Relaxed structures: GeO2

Films of GeO2 with (001) faces were cut to different thicknesses. Each has the bulk's composition, and bare surfaces. The in-plane lattice was held at the bulk's, and all atoms relaxed.

The (001) surface of GeO2 (P42/mnm), 5.8 Å film, relaxed in PBE (GPAW):
12
Lattice="4.4871 0 0 0 4.4871 0 0 0 17.3588" pbc="T T F"
O 3.365 1.122 5.506
O 1.122 3.365 5.506
Ge 0 0 6.414
Ge 2.244 2.244 6.414
O 1.122 1.122 7.321
O 3.365 3.365 7.321
O 3.365 1.122 10.038
O 1.122 3.365 10.038
Ge 0 0 10.945
Ge 2.244 2.244 10.945
O 1.122 1.122 11.852
O 3.365 3.365 11.852
